Relaxed structures: Cu5Co3

Hydrostatic pressure was applied to Cu5Co3. The atoms and the lattice relaxed at each pressure.

Cu5Co3 (P-6m2), at 4 GPa, spin-polarized, relaxed in PBE:
{"group": "P-6m2", "cell": {"a": 4.009, "c": 7.047}, "sites": [["Co", "1b", 0, 0, 0.5], ["Co", "2i", "2/3", "1/3", 0.1593], ["Cu", "1a", 0, 0, 0], ["Cu", "1c", "1/3", "2/3", 0], ["Cu", "1f", "2/3", "1/3", 0.5], ["Cu", "2h", "1/3", "2/3", 0.331]]}

Cu5Co3 (P-6m2), at 8 GPa, spin-polarized, relaxed in PBE:
{"group": "P-6m2", "cell": {"a": 3.976, "c": 6.989}, "sites": [["Co", "1b", 0, 0, 0.5], ["Co", "2i", "2/3", "1/3", 0.1603], ["Cu", "1a", 0, 0, 0], ["Cu", "1c", "1/3", "2/3", 0], ["Cu", "1f", "2/3", "1/3", 0.5], ["Cu", "2h", "1/3", "2/3", 0.3307]]}

Cu5Co3 (P-6m2), at 12 GPa, spin-polarized, relaxed in PBE:
{"group": "P-6m2", "cell": {"a": 3.946, "c": 6.939}, "sites": [["Co", "1b", 0, 0, 0.5], ["Co", "2i", "2/3", "1/3", 0.1611], ["Cu", "1a", 0, 0, 0], ["Cu", "1c", "1/3", "2/3", 0], ["Cu", "1f", "2/3", "1/3", 0.5], ["Cu", "2h", "1/3", "2/3", 0.3305]]}
